Relaxed structures: Ba3Al2GeSi

The Si and Ge atoms of Ba3Al2GeSi were arranged in different patterns on the sites that they share. All patterns used one cell of 14 atoms with 4 of these sites, and the atoms and the lattice relaxed.

Ba3Al2GeSi (Imm2), relaxed in PBEsol (GPAW):
{"group": "Imm2", "cell": {"a": 4.288, "b": 5.039, "c": 19.914}, "sites": [["Al", "2b", 0, 0.5, 0.1183], ["Al", "2b", 0, 0.5, 0.2488], ["Ba", "2a", 0, 0, 0.3699], ["Ba", "2a", 0, 0, 0.9993], ["Ba", "2b", 0, 0.5, 0.6835], ["Ge", "2a", 0, 0, 0.8197], ["Si", "2a", 0, 0, 0.5503]]}

Ba3Al2GeSi (Imm2), relaxed in optPBE-vdW (VASP):
{"group": "Imm2", "cell": {"a": 4.341, "b": 5.14, "c": 20.057}, "sites": [["Al", "2b", 0, 0.5, 0.1186], ["Al", "2b", 0, 0.5, 0.2485], ["Ba", "2a", 0, 0, 0], ["Ba", "2a", 0, 0, 0.3692], ["Ba", "2b", 0, 0.5, 0.6835], ["Ge", "2a", 0, 0, 0.82], ["Si", "2a", 0, 0, 0.55]]}

Ba3Al2GeSi (C2/m), relaxed in PBEsol (GPAW):
{"group": "C2/m", "cell": {"a": 6.617, "b": 19.915, "c": 6.617, "beta": 99.19}, "sites": [["Al", "8j", 0.2476, 0.0652, 0.2467], ["Ba", "4g", 0, 0.3144, 0], ["Ba", "4h", 0, 0.1849, 0.5], ["Ba", "4i", 0.2487, 0.5, 0.2517], ["Ge", "4h", 0, 0.3646, 0.5], ["Si", "4g", 0, 0.134, 0]]}

Ba3Al2GeSi (C2/m), relaxed in optPBE-vdW (VASP):
{"group": "C2/m", "cell": {"a": 6.729, "b": 20.056, "c": 6.729, "beta": 99.62}, "sites": [["Al", "8j", 0.247, 0.065, 0.2463], ["Ba", "4g", 0, 0.315, 0], ["Ba", "4h", 0, 0.1842, 0.5], ["Ba", "4i", 0.2482, 0.5, 0.252], ["Ge", "4h", 0, 0.3643, 0.5], ["Si", "4g", 0, 0.1344, 0]]}

Ba3Al2GeSi (C2/c), relaxed in PBEsol (GPAW):
{"group": "C2/c", "cell": {"a": 6.617, "b": 19.914, "c": 6.617, "beta": 99.2}, "sites": [["Al", "8f", 0.2478, 0.3152, 0.4982], ["Ba", "4c", 0.25, 0.25, 0], ["Ba", "4e", 0, 0.0651, 0.75], ["Ba", "4e", 0, 0.4357, 0.75], ["Ge", "4e", 0, 0.1144, 0.25], ["Si", "4e", 0, 0.3837, 0.25]]}

Ba3Al2GeSi (C2/c), relaxed in optPBE-vdW (VASP):
{"group": "C2/c", "cell": {"a": 6.729, "b": 20.054, "c": 6.729, "beta": 99.63}, "sites": [["Al", "8f", 0.2475, 0.315, 0.498], ["Ba", "4c", 0.25, 0.25, 0], ["Ba", "4e", 0, 0.0658, 0.75], ["Ba", "4e", 0, 0.435, 0.75], ["Ge", "4e", 0, 0.1139, 0.25], ["Si", "4e", 0, 0.384, 0.25]]}
